Crystal record: Rb2AgCl7 (C2/m)

The starting structure is a calculated one from the Alexandria database (agm005867745).

We optimised the atoms and lattice with plane-wave HSE06 in our DFT code, keeping the symmetry. For comparison we relaxed it with r2SCAN (our DFT code) and the machine-learned potential PET-MAD-S 1.6.

Computing times, on virtual CPUs of a shared AMD EPYC server
Method | k-points | One run
HSE06 (our DFT code) | 5×5×4 | 49 s on 4 CPUs
r2SCAN (our DFT code) | 5×5×4 | 79 s on 1 CPU
r2SCAN+rVV10 (our DFT code) | 5×5×4 | 45 s on 1 CPU
MGGAC (VASP) | 5×5×4 | not given
HISS (our DFT code) | 3×3×2 | 66 s on 1 CPU
PET-MAD-S 1.6 | n/a | under 1 s on 1 CPU
One run is the wall time to compute the 10-atom cell from scratch, at fixed geometry with those k-points, plus any analysis of its bands, orbitals and charges, which differs between methods. Semilocal runs correct the energies, forces and stresses of HISS (our DFT code) for a coarse k-mesh, and a single run's time leaves them out.

data_Rb2AgCl7
_symmetry_space_group_name_H-M 'C2/m'
_symmetry_Int_Tables_number 12
_cell_length_a 11.543
_cell_length_b 6.991
_cell_length_c 9.025
_cell_angle_alpha 90
_cell_angle_beta 116.55
_cell_angle_gamma 90
loop_
_atom_site_label
_atom_site_fract_x
_atom_site_fract_y
_atom_site_fract_z
Cl1 0 0.5 0.5
Cl2 0.2791 0 0.3755
Cl3 0.436 0.2672 0.127
Rb1 0.7211 0 0.248
Ag1 0 0 0

Ag has 4 Cl at 2.29 Å.

At 0 K, PBEsol in our DFT code finds no imaginary vibration at the zone centre.

Property | Method and value
Band gap (eV) | HSE06 gives 1.82, r2SCAN gives 0.82
Formation energy (eV/atom) | HSE06 gives −0.969, r2SCAN gives −1.136, PET-MAD-S 1.6 gives −1.141
Volume per atom (Å³) | HSE06 gives 32.57, r2SCAN gives 30.38, PET-MAD-S 1.6 gives 30.66
Bulk modulus (GPa) | PET-MAD-S 1.6 gives 13
Harmonic-mean electron mass (m_e) | r2SCAN gives 1.103
Harmonic-mean hole mass (m_e) | r2SCAN gives 2.11

In HSE06 the gap is indirect. MGGAC in the program VASP disagrees on the harmonic-mean electron mass, giving 2.069 m_e. The hybrid HISS in our DFT code disagrees on the harmonic-mean electron mass, giving 1.700 m_e.